Relaxed structures: V3WMn4

In V3WMn4, a fraction x of the W atoms was replaced by Mo. Every composition used one cell of 16 atoms with 2 of these sites, and the atoms and the lattice relaxed.

V3WMn4 (Pmmm), relaxed in r2SCAN (VASP):
{"group": "Pmmm", "cell": {"a": 2.895, "b": 4.096, "c": 8.165}, "sites": [["Mn", "1f", 0.5, 0.5, 0], ["Mn", "1h", 0.5, 0.5, 0.5], ["Mn", "2s", 0.5, 0, 0.245], ["V", "1a", 0, 0, 0], ["V", "2r", 0, 0.5, 0.2438], ["W", "1c", 0, 0, 0.5]]}

V3WMn4 (Pmmm), relaxed in PBEsol (GPAW):
{"group": "Pmmm", "cell": {"a": 2.883, "b": 4.082, "c": 8.13}, "sites": [["Mn", "1f", 0.5, 0.5, 0], ["Mn", "1h", 0.5, 0.5, 0.5], ["Mn", "2s", 0.5, 0, 0.2445], ["V", "1a", 0, 0, 0], ["V", "2r", 0, 0.5, 0.2438], ["W", "1c", 0, 0, 0.5]]}

V6MoWMn8 (Fmmm), relaxed in PBEsol (GPAW):
{"group": "Fmmm", "cell": {"a": 5.761, "b": 8.155, "c": 16.255}, "sites": [["Mn", "8e", 0.25, 0.25, 0], ["Mn", "8f", 0.25, 0.25, 0.25], ["Mn", "16n", 0.25, 0, 0.1278], ["Mo", "4a", 0, 0, 0], ["V", "8i", 0, 0, 0.2499], ["V", "16m", 0, 0.2497, 0.3722], ["W", "4b", 0, 0, 0.5]]}

V3MoMn4 (Pmmm), relaxed in r2SCAN (VASP):
{"group": "Pmmm", "cell": {"a": 2.89, "b": 4.088, "c": 8.164}, "sites": [["Mn", "1f", 0.5, 0.5, 0], ["Mn", "1h", 0.5, 0.5, 0.5], ["Mn", "2s", 0.5, 0, 0.2448], ["Mo", "1c", 0, 0, 0.5], ["V", "1a", 0, 0, 0], ["V", "2r", 0, 0.5, 0.2444]]}

V3MoMn4 (Pmmm), relaxed in PBEsol (GPAW):
{"group": "Pmmm", "cell": {"a": 2.877, "b": 4.073, "c": 8.126}, "sites": [["Mn", "1f", 0.5, 0.5, 0], ["Mn", "1h", 0.5, 0.5, 0.5], ["Mn", "2s", 0.5, 0, 0.2444], ["Mo", "1c", 0, 0, 0.5], ["V", "1a", 0, 0, 0], ["V", "2r", 0, 0.5, 0.2448]]}
